Relaxed structures: InGaAl2Sb4

The amount of Ge in InGaAl2Sb4 was varied, by putting it in place of one Sb atom (next to 2 Al and 2 In) in cells of 64, 32 and 16 atoms. In each cell the atoms and the lattice relaxed.

Ge substituting for Sb (next to 2 Al and 2 In) in InGaAl2Sb4 (P-4m2), 3.12% Ge, relaxed in PBE:
{"group": "Fmm2", "cell": {"a": 17.801, "b": 17.82, "c": 25.299}, "sites": [["Al", "8c", 0, 0.1183, 0.5003], ["Al", "8c", 0, 0.1248, 0.7459], ["Al", "8c", 0, 0.1254, 0.2467], ["Al", "8c", 0, 0.1259, 0.0035], ["Al", "16e", 0.2492, 0.1247, 0.2464], ["Al", "16e", 0.2498, 0.1246, 0.5036], ["Ga", "8d", 0.1247, 0, 0.1248], ["Ga", "8d", 0.1253, 0, 0.6241], ["Ga", "16e", 0.125, 0.2493, 0.6247], ["Ge", "4a", 0, 0, 0.4469], ["In", "8d", 0.1143, 0, 0.3798], ["In", "8d", 0.126, 0, 0.8749], ["In", "16e", 0.1245, 0.2491, 0.3747], ["Sb", "4a", 0, 0, 0.186], ["Sb", "4a", 0, 0, 0.6851], ["Sb", "4a", 0, 0, 0.9439], ["Sb", "8b", 0.25, 0.25, 0.1857], ["Sb", "8b", 0.25, 0.25, 0.4437], ["Sb", "8c", 0, 0.2482, 0.4442], ["Sb", "8c", 0, 0.25, 0.1855], ["Sb", "8d", 0.2478, 0, 0.4433], ["Sb", "8d", 0.25, 0, 0.1854], ["Sb", "16e", 0.1239, 0.1248, 0.5635], ["Sb", "16e", 0.1246, 0.1224, 0.3072], ["Sb", "16e", 0.125, 0.1252, 0.0644], ["Sb", "16e", 0.1251, 0.1252, 0.806]]}

Ge substituting for Sb (next to 2 Al and 2 In) in InGaAl2Sb4 (P-4m2), 6.25% Ge, relaxed in PBE:
32
Lattice="0 8.8809 0 -8.8613 0 0 4.4306 4.4404 12.6683" pbc="T T T"
In -6.63 2.22 0.009
In -2.231 2.22 0.009
Sb -6.639 4.477 1.725
Sb -2.222 4.477 1.725
Sb -6.639 8.844 1.725
Sb -2.222 8.844 1.725
Al 0 4.455 3.247
Al 0 8.867 3.247
Al -4.431 4.439 3.263
Al -4.431 8.883 3.263
Sb -4.431 2.22 4.807
Sb 0 2.22 4.782
Sb -4.431 6.661 4.814
Sb 0 6.661 4.809
Ga -2.211 11.101 6.345
Ga 2.211 11.101 6.345
Ga -2.212 6.661 6.36
Ga 2.212 6.661 6.36
Sb -2.194 4.435 7.893
Sb 2.194 4.435 7.893
Sb -2.194 8.886 7.893
Sb 2.194 8.886 7.893
Al -4.431 4.422 9.412
Al -4.431 8.899 9.412
Al 0 4.34 9.495
Al 0 8.982 9.495
Ge 0 11.101 10.84
Sb -4.431 6.661 10.925
Sb 0 6.661 10.903
Sb -4.431 11.101 10.959
In -2.036 11.101 12.56
In 2.036 11.101 12.56

Ge substituting for Sb (next to 2 Al and 2 In) in InGaAl2Sb4 (P-4m2), 12.5% Ge, relaxed in PBE:
16
Lattice="-4.383 4.4186 0 -4.383 -4.4186 0 4.383 0 12.705" pbc="T T T"
Sb -6.575 0 1.716
Sb -2.191 0 1.716
Al -4.383 -0.026 3.267
Al 0 0.026 3.267
Sb -4.383 2.209 4.801
Sb -4.383 -2.209 4.851
Ga -2.172 -2.209 6.388
Ga -2.211 2.209 6.388
Sb -2.192 0 7.928
Sb 2.192 0 7.928
Al -4.383 -0.086 9.517
Al 0 0.086 9.517
Ge 0 2.209 10.864
Sb 0 -2.209 10.958
In -2.026 2.209 12.62
In 2.026 2.209 12.62
